Relaxed structures from a DFT study of C on Zr's site in Pb2ZrTiO6 (R3m)

They can include metastable forms and reference structures, such as a clean host or a free molecule. Learned potentials proposed many of the starting structures, and made any amorphous part.

A periodic cell (1 C, 36 O, 12 Pb, 6 Ti and 5 Zr atoms, charge +1, net moment 1 μB), relaxed in DD-RSH-CAM:
60
Lattice="5.7339 -6.621 -4.7477 -2.867 8.2762 -4.7477 5.7339 6.621 4.7477" pbc="T T T"
O 3.094 0.267 -7.71
O 1.774 2.547 -7.748
O 4.67 2.722 -7.59
Ti 2.798 1.609 -6.108
O 5.662 -1.645 -5.352
O 1.417 5.795 -5.367
O 4.289 0.859 -5.312
O 2.836 3.294 -5.302
O 4.306 5.799 -5.334
O 7.131 5.786 -5.322
Pb 2.898 -1.631 -4.753
Pb 5.731 3.357 -4.68
Zr 5.8 -0.009 -3.864
Zr 2.806 4.992 -3.908
Zr 8.597 5.134 -3.946
O 7.237 -1.082 -2.893
O 4.219 -0.855 -2.881
O 5.817 1.773 -2.899
O 1.283 4.113 -2.898
O 4.395 4.247 -2.899
O 7.118 4.195 -2.89
O 2.755 6.813 -2.926
O 4.123 9.123 -2.924
O 1.13 9.201 -2.906
C 0.081 9.914 -2.917
Pb 8.672 1.922 -2.517
Pb 5.636 6.388 -2.46
Pb 5.731 -3.218 -2.415
Pb 0.034 6.673 -2.403
Pb 2.899 1.624 -2.202
Ti 2.826 -1.77 -1.568
Ti 5.8 3.288 -1.497
Ti -0.093 3.389 -1.548
Ti 8.589 -1.519 -1.418
Ti 2.934 8.195 -1.407
O 2.594 -0.141 -0.664
O 1.236 2.459 -0.651
O 4.397 2.527 -0.69
O 8.55 0.01 -0.556
O 7.188 2.511 -0.559
O 9.947 2.538 -0.637
O 5.693 4.982 -0.622
O 1.43 7.425 -0.593
O 4.28 7.392 -0.576
O 7.173 7.418 -0.565
O 2.828 9.859 -0.579
O 4.321 12.259 -0.646
Pb 5.613 0.158 0.025
Pb 2.906 4.538 0.001
Pb 5.701 9.892 0.014
Pb 0.528 0.417 0.116
Zr 8.638 1.634 0.839
Zr 5.661 6.515 0.913
O 3.016 2.899 1.837
O 8.665 3.371 1.823
O 4.163 5.51 1.836
O 7.184 5.605 1.812
O 5.595 8.299 1.829
O 4.299 10.665 1.804
Pb 5.718 3.243 2.299

A periodic cell (1 C, 36 O, 12 Pb, 6 Ti and 5 Zr atoms), relaxed in DD-RSH-CAM:
60
Lattice="5.7339 -6.621 -4.7477 -2.867 8.2762 -4.7477 5.7339 6.621 4.7477" pbc="T T T"
O 4.632 2.658 -7.657
O 2.982 0.202 -7.627
O 1.645 2.511 -7.621
Ti 2.767 1.606 -6.126
O 5.699 -1.621 -5.374
O 1.446 5.771 -5.385
O 4.297 0.869 -5.322
O 2.876 3.298 -5.304
O 4.319 5.801 -5.336
O 7.12 5.767 -5.323
Pb 2.925 -1.675 -4.739
Pb 5.711 3.333 -4.679
Zr 5.819 -0.019 -3.876
Zr 2.832 5.021 -3.913
Zr 8.595 5.121 -3.923
C 0.006 9.914 -2.951
O 7.267 -1.061 -2.907
O 4.275 -0.916 -2.929
O 5.802 1.757 -2.892
O 1.287 4.137 -2.938
O 4.392 4.246 -2.887
O 7.102 4.172 -2.893
O 2.711 6.83 -2.932
O 4.107 9.112 -2.891
O 1.104 9.265 -2.918
Pb 8.697 1.899 -2.46
Pb 5.733 -3.278 -2.41
Pb 5.699 6.409 -2.441
Pb -0.006 6.692 -2.391
Pb 2.871 11.505 -2.411
Pb 2.896 1.638 -2.232
Ti 2.861 -1.712 -1.555
Ti 5.825 3.292 -1.491
Ti -0.045 3.376 -1.537
Ti 8.589 -1.525 -1.426
Ti 2.953 8.199 -1.428
O 2.869 -0.115 -0.706
O 1.322 2.533 -0.702
O 4.405 2.539 -0.684
O 8.61 0.007 -0.555
O 7.218 2.514 -0.579
O 10.009 2.512 -0.598
O 5.752 4.99 -0.612
O 4.28 7.385 -0.576
O 1.424 7.453 -0.608
O 2.832 9.87 -0.589
O 4.313 12.338 -0.612
O 7.157 7.439 -0.529
Pb 5.397 0.162 -0.031
Pb 0.361 0.325 -0.028
Pb 2.886 4.525 -0.022
Pb 5.72 9.93 0.017
Zr 8.621 1.59 0.91
Zr 5.676 6.52 0.921
O 2.88 2.907 1.827
O 8.617 3.377 1.818
O 7.213 5.669 1.85
O 5.615 8.308 1.839
O 4.296 10.663 1.816
O 4.189 5.518 1.852

A periodic cell (1 C, 36 O, 12 Pb, 6 Ti and 5 Zr atoms, charge -1, net moment 1 μB), relaxed in DD-RSH-CAM:
60
Lattice="5.7339 -6.621 -4.7477 -2.867 8.2762 -4.7477 5.7339 6.621 4.7477" pbc="T T T"
O 4.669 2.531 -7.697
O 3.051 0.178 -7.649
O 1.696 2.489 -7.594
Ti 2.774 1.588 -6.161
O 3.016 3.331 -5.353
O 5.677 -1.646 -5.339
O 4.311 0.876 -5.346
O 1.394 5.729 -5.349
O 4.193 5.984 -5.253
O 7.095 5.897 -5.17
Pb 5.698 3.224 -4.787
Zr 5.727 -0.027 -3.887
Zr 2.813 4.986 -3.904
Zr 8.591 5.012 -3.938
C 0.071 9.501 -3.308
O 4.184 -0.929 -2.906
O 5.736 1.824 -2.928
O 1.315 4.121 -2.915
O 7.075 4.232 -2.871
O 4.43 4.292 -2.935
O 2.819 6.801 -2.881
O 1.165 9.169 -2.886
O 4.125 9.161 -2.886
O 7.153 -0.702 -2.745
Pb 5.667 6.287 -2.549
Pb 3.081 11.364 -2.518
Pb 6 -3.306 -2.414
Pb 8.569 1.454 -2.445
Pb -0.053 6.488 -2.393
Pb 2.889 1.565 -2.157
Ti 2.908 -1.748 -1.563
Ti 8.678 -1.665 -1.499
Ti -0.099 3.287 -1.528
Ti 5.813 3.283 -1.528
Ti 2.919 8.154 -1.414
O 2.699 -0.18 -0.697
O 1.314 2.565 -0.669
O 4.336 2.646 -0.711
O 4.262 12.332 -0.651
O 7.142 2.523 -0.563
O 9.989 2.483 -0.569
O 5.736 5.012 -0.602
O 1.416 7.487 -0.567
O 2.814 9.913 -0.609
O 8.446 0.086 -0.502
O 4.266 7.465 -0.521
O 7.203 7.482 -0.499
Pb 5.967 -0.065 -0.117
Pb 0.361 0.017 -0.105
Pb 2.854 4.326 -0.034
Pb 8.541 4.894 -0.002
Pb 5.706 9.914 0.037
Zr 8.742 1.57 0.908
Zr 5.672 6.559 0.891
O 8.484 3.359 1.81
O 7.175 5.665 1.805
O 4.385 10.761 1.813
O 5.659 8.378 1.851
O 4.185 5.881 2.044
O 2.701 3.584 2.079

A periodic cell (1 C, 36 O, 12 Pb, 6 Ti and 5 Zr atoms, charge -2), relaxed in DD-RSH-CAM:
60
Lattice="5.7339 -6.621 -4.7477 -2.867 8.2762 -4.7477 5.7339 6.621 4.7477" pbc="T T T"
O 1.695 2.543 -7.566
O 3.038 0.169 -7.537
Pb 3.088 4.983 -7.053
O 5.43 5.132 -6.94
Ti 2.776 1.591 -6.182
O 1.407 5.792 -5.352
O 5.688 -1.647 -5.344
O 4.355 0.976 -5.349
O 3.011 3.401 -5.33
O 7.083 5.995 -5.018
O 4.153 6.132 -5.013
Pb 5.771 3.189 -4.908
Zr 5.823 -0.052 -3.888
Zr 8.617 5.11 -3.92
Zr 2.816 4.988 -3.845
C 0.049 9.697 -3.41
O -1.091 9.184 -3.069
O 5.861 1.815 -3.008
O 4.16 -0.827 -2.926
O 1.264 4.085 -2.928
O 7.102 4.245 -2.888
O 4.422 4.279 -2.896
O 1.07 9.143 -2.928
O 4.128 9.187 -2.865
O 2.707 6.828 -2.824
O 7.118 -0.767 -2.652
Pb 5.692 6.239 -2.658
Pb 3.107 11.337 -2.48
Pb 2.965 1.415 -2.419
Pb 8.655 1.598 -2.409
Pb 0.004 6.779 -2.431
Ti 2.902 -1.747 -1.576
Ti 5.858 3.268 -1.599
Ti -0.101 3.416 -1.571
Ti 8.664 -1.601 -1.403
Ti 2.934 8.156 -1.438
O 4.487 2.369 -0.89
O 2.676 -0.151 -0.779
O 1.219 2.406 -0.796
O 4.278 12.312 -0.66
O 9.992 2.503 -0.582
O 7.223 2.579 -0.596
O 5.763 4.957 -0.618
O 1.392 7.519 -0.584
O 2.768 9.931 -0.636
O 8.441 0.151 -0.472
O 4.258 7.463 -0.541
O 7.232 7.503 -0.482
Pb 0.426 0.273 -0.211
Pb 5.925 -0.055 -0.134
Pb 8.484 4.922 -0.048
Pb 5.699 9.811 0.044
Pb 2.923 3.588 0.228
Zr 8.758 1.597 0.903
Zr 5.574 6.465 0.869
O 8.488 3.4 1.802
O 7.162 5.678 1.769
O 5.588 8.299 1.771
O 4.327 10.663 1.809
O 4.172 5.781 2.084

A periodic cell (1 C, 36 O, 12 Pb, 6 Ti and 5 Zr atoms, charge +1, net moment 1 μB), relaxed in DD-RSH-CAM:
60
Lattice="5.7339 -6.621 -4.7477 -2.867 8.2762 -4.7477 5.7339 6.621 4.7477" pbc="T T T"
O 4.591 2.694 -7.652
O 2.97 0.197 -7.616
O 1.631 2.509 -7.646
Ti 2.763 1.6 -6.122
O 5.712 -1.633 -5.372
O 1.423 5.677 -5.417
O 4.292 0.855 -5.312
O 2.872 3.278 -5.282
O 4.323 5.783 -5.342
O 7.136 5.763 -5.333
Pb 2.959 -1.659 -4.75
Pb 5.673 3.337 -4.675
Zr 5.82 -0.008 -3.873
Zr 2.821 4.995 -3.948
Zr 8.597 5.12 -3.922
O 1.27 4.144 -2.95
O 2.615 6.894 -3.035
O 3.996 9.148 -2.98
O 7.293 -1.088 -2.938
O 4.311 -0.96 -2.939
O 5.828 1.764 -2.905
O 4.35 4.226 -2.858
O 7.077 4.194 -2.893
C -0.043 9.945 -2.924
O 1.055 9.285 -2.844
Pb 8.772 1.869 -2.497
Pb 5.736 -3.255 -2.449
Pb 5.705 6.382 -2.442
Pb -0.047 6.659 -2.402
Pb 2.902 1.632 -2.202
Ti 2.878 -1.763 -1.565
Ti 5.906 3.282 -1.502
Ti -0.011 3.373 -1.548
Ti 8.589 -1.536 -1.417
Ti 2.926 8.216 -1.403
O 3.069 -0.146 -0.663
O 1.342 2.525 -0.714
O 8.632 -0.002 -0.56
O 4.539 2.373 -0.616
O 10.05 2.462 -0.586
O 7.296 2.554 -0.611
O 5.76 4.947 -0.596
O 1.444 7.411 -0.614
O 4.274 7.359 -0.619
O 2.855 9.857 -0.57
O 4.33 12.348 -0.599
O 7.154 7.42 -0.534
Pb 0.23 0.37 0
Pb 2.859 4.621 0.011
Pb 5.709 9.939 -0.002
Pb 5.192 0.278 0.109
Zr 8.591 1.598 0.876
Zr 5.713 6.525 0.913
O 2.858 2.931 1.82
O 8.598 3.372 1.811
O 4.203 5.52 1.837
O 5.6 8.311 1.82
O 4.281 10.663 1.831
O 7.251 5.722 1.892
Pb 5.712 3.299 2.341

A periodic cell (1 C, 36 O, 12 Pb, 6 Ti and 5 Zr atoms, charge -2), relaxed in DD-RSH-CAM:
60
Lattice="5.7339 -6.621 -4.7477 -2.867 8.2762 -4.7477 5.7339 6.621 4.7477" pbc="T T T"
O 4.119 2.406 -6.974
Ti 2.862 1.64 -6.097
O 5.564 -1.529 -5.469
O 1.446 5.611 -5.427
O 4.296 5.659 -5.388
O 7.037 5.705 -5.259
Pb 5.928 3.434 -4.963
Pb 2.991 -1.552 -4.861
O 3.991 0.69 -4.906
O 2.592 3.15 -4.919
Pb 0.23 3.275 -4.89
Zr 5.832 -0.047 -3.945
Zr 2.909 5.037 -3.935
Zr 8.612 5.153 -3.927
C 0.254 10.028 -3.421
O 4.379 -1.209 -2.965
O 7.08 4.015 -2.964
O 1.241 9.326 -3.01
O 7.229 -1.157 -2.914
O 1.165 4.34 -2.925
O 2.624 6.79 -2.88
O 4.06 9.124 -2.856
O 5.646 1.605 -2.838
O 4.29 4.081 -2.849
Pb 3.242 1.813 -2.688
O 8.405 6.62 -2.615
O 7.036 9.015 -2.63
Pb 5.802 -3.128 -2.503
Pb 8.692 2.017 -2.529
Pb 0.246 6.558 -2.534
Pb 3.048 11.463 -2.461
Pb 5.974 6.758 -2.4
Ti 2.905 -1.776 -1.613
Ti -0.064 3.384 -1.607
Ti 8.65 -1.518 -1.459
Ti 5.853 3.42 -1.53
Ti 2.972 8.232 -1.483
O 3.187 -0.204 -0.799
O 4.464 2.555 -0.68
O 1.348 2.859 -0.669
O 7.182 2.489 -0.633
O 5.736 4.969 -0.56
O 1.307 7.514 -0.641
O 2.716 9.908 -0.613
O 4.322 12.388 -0.551
O 8.538 -0.057 -0.518
O 9.986 2.553 -0.549
O 4.167 7.448 -0.495
O 6.916 7.424 -0.45
Pb 5.434 0.374 -0.226
Pb 3.027 4.486 -0.116
Pb 1.282 0.72 0.182
Zr 8.666 1.601 0.846
Zr 5.732 6.587 1.002
O 3.049 2.947 1.77
O 8.462 3.3 1.864
O 4.189 5.561 1.938
O 7.274 5.711 1.88
O 5.644 8.391 1.916
O 4.153 10.643 1.875

A periodic cell (36 O, 12 Pb, 6 Ti and 6 Zr atoms), relaxed in DD-RSH-CAM:
60
Lattice="5.7339 -6.621 -4.7477 -2.867 8.2762 -4.7477 5.7339 6.621 4.7477" pbc="T T T"
O 4.259 2.449 -7.63
Ti 2.845 1.654 -6.212
O 5.74 -1.664 -5.305
O 4.317 0.838 -5.327
O 2.908 3.312 -5.31
O 1.429 5.816 -5.298
O 4.318 5.801 -5.321
O 7.148 5.803 -5.29
Pb 5.726 3.366 -4.711
Pb -2.763 8.272 -4.72
Pb 2.938 8.282 -4.709
Zr 5.715 0.023 -3.838
Zr 2.85 4.964 -3.85
Zr 8.62 4.969 -3.847
O 4.203 -0.867 -2.859
O 7.228 -0.86 -2.878
O 5.733 1.781 -2.865
O 1.362 4.078 -2.854
O 7.095 4.124 -2.87
O 4.412 4.155 -2.878
O 2.926 6.733 -2.881
O 8.665 6.726 -2.876
O 1.526 9.035 -2.857
O 4.218 9.116 -2.885
O 7.294 9.067 -2.851
Pb 5.876 -3.314 -2.384
Pb 2.79 1.622 -2.379
Pb 8.635 1.618 -2.377
Pb 5.678 6.497 -2.401
Pb -0.041 6.686 -2.375
Pb 3.06 11.514 -2.396
Ti 2.919 -1.661 -1.479
Ti 8.663 -1.667 -1.471
Ti 0 3.338 -1.471
Ti 5.747 3.275 -1.473
Ti 2.872 8.265 -1.466
O 2.84 -0.003 -0.575
O 8.591 0.012 -0.567
O 1.422 2.482 -0.57
O 4.315 2.495 -0.564
O 7.156 2.503 -0.567
O 10.038 2.498 -0.567
O 5.745 4.972 -0.575
O 1.467 7.444 -0.561
O 4.302 7.455 -0.579
O 2.911 9.923 -0.569
O 4.317 12.416 -0.578
O 7.208 7.463 -0.548
Pb 2.822 5 0.029
Pb 8.592 4.959 0.028
Pb 5.728 9.892 0.041
Zr 8.672 1.633 0.9
Zr 2.924 1.67 0.899
Zr 5.727 6.593 0.887
O 2.815 3.42 1.885
O 8.547 3.413 1.873
O 4.186 5.768 1.883
O 7.244 5.76 1.873
O 5.736 8.365 1.862
O 4.403 10.715 1.885
